HfVO4 (P-421m)

This crystal was modelled from HfTiO4 (P-421m; itself made from TiO2 by substitution) by replacing Ti by V.

Method
The geometry is from PBEsol (420 eV cutoff) under symmetry constraints. Values from the machine-learned potential SevenNet-l3i5 and r2SCAN+rVV10 follow a separate relaxation.

Computing times, on virtual CPUs of a shared Intel Xeon (Granite Rapids) server
Method | k-points | One run
PBEsol | 7×7×6 | 2.6 min on 2 CPUs
r2SCAN+rVV10 | 7×7×6 | 89 s on 6 CPUs
HSE06 | 4×4×3 | 3.9 min on 4 CPUs
SevenNet-l3i5 | n/a | under 1 s on 1 CPU
One run is the wall time to compute the 12-atom cell from scratch, at fixed geometry with those k-points, plus any analysis of its bands, orbitals and charges, which differs between methods.

The density of states is a broadened average over interpolated bands, and can be 20% or more from the value at the Fermi level itself. The spins were started parallel, and another order may lie lower. A review of the runs doubts the band gap from r2SCAN+rVV10 and HSE06, as the run may have ended in a false, metastable or unconverged electronic or spin state.

Properties
Band gap (eV): PBEsol gives 0.00, r2SCAN+rVV10 gives 0.57
Formation energy (eV/atom): PBEsol gives −2.906, r2SCAN+rVV10 gives −3.193
Spin moment per atom (μB): PBEsol gives 0.17, r2SCAN+rVV10 gives 0.17
Volume per atom (Å³): PBEsol gives 11.03, SevenNet-l3i5 gives 11.49, r2SCAN+rVV10 gives 11.05
Bulk modulus (GPa): SevenNet-l3i5 gives 208
Density of states within 0.4 eV of E_F (states/eV per atom): PBEsol gives 0.35
Highest phonon at Γ (cm⁻¹): PBEsol gives 773, SevenNet-l3i5 gives 769

It has no band gap in PBEsol, and the states at the Fermi level are mainly V d.

Stability
At 0 K, PBEsol finds no imaginary vibration at the zone centre.

Structure
{"space_group": "P-421m (No. 113)", "abc_angstrom": [4.668, 4.668, 6.074], "angles": [90, 90, 90], "sites": [["O", "4e", 0.3094, 0.1906, 0.1409], ["O", "4e", 0.2967, 0.2033, 0.6048], ["V", "2c", 0.5, 0, 0.3868], ["Hf", "2c", 0, 0.5, 0.1273]]}